Crystal record: Ti4PdPt3 (Fmm2)

Ti4PdPt3 was modelled from TiPt (Pmma) by replacing 25% of the Pt by Pd in an ordered pattern.

VASP relaxed the cell in r2SCAN, with PBE PAW potentials (Ti_sv, Pd, Pt), a 450 eV cutoff, Gaussian smearing of 0.1 eV. A copy was also relaxed with PBEsol (VASP) and the machine-learned potential PET-OMAD-S.

Computing times, on virtual CPUs of a shared Intel Xeon server
Method | k-points | One run
r2SCAN (VASP) | 9×9×9 | 3.2 min on 6 CPUs
PBEsol (VASP) | 9×9×9 | 3.4 min on 2 CPUs
mBEEF (VASP) | 9×9×9 | 16 min on 2 CPUs
PET-OMAD-S | n/a | under 1 s on 1 CPU
One run is the wall time to compute the 8-atom cell from scratch, at fixed geometry with those k-points, plus any analysis of its bands, orbitals and charges, which differs between methods.

The density of states is a broadened average over interpolated bands, and can be 20% or more from the value at the Fermi level itself.

Property | Method and value
Formation energy (eV/atom) | r2SCAN gives −0.904, PBEsol gives −0.862, PET-OMAD-S gives −0.862
Volume per atom (Å³) | r2SCAN gives 15.45, PBEsol gives 15.08, PET-OMAD-S gives 15.06
Density of states within 0.4 eV of E_F (states/eV per atom) | r2SCAN gives 0.93, PBEsol gives 1.04

It has no band gap in r2SCAN, and the states at the Fermi level are mainly Ti d.

At 0 K, PET-OMAD-S finds it unstable against strain. Its r2SCAN energy of mixing from TiPt and TiPd in the Pmma structure is −8 meV/atom.

{"space_group": "Fmm2 (No. 42)", "abc_angstrom": [5.534, 9.21, 9.702], "angles": [90, 90, 90], "sites": [["Ti", "8d", 0.2485, 0, 0.2253], ["Ti", "8b", 0.25, 0.25, 0.025], ["Pd", "4a", 0, 0, 0.4661], ["Pt", "4a", 0, 0, 0.9719], ["Pt", "8c", 0, 0.2521, 0.2807]]}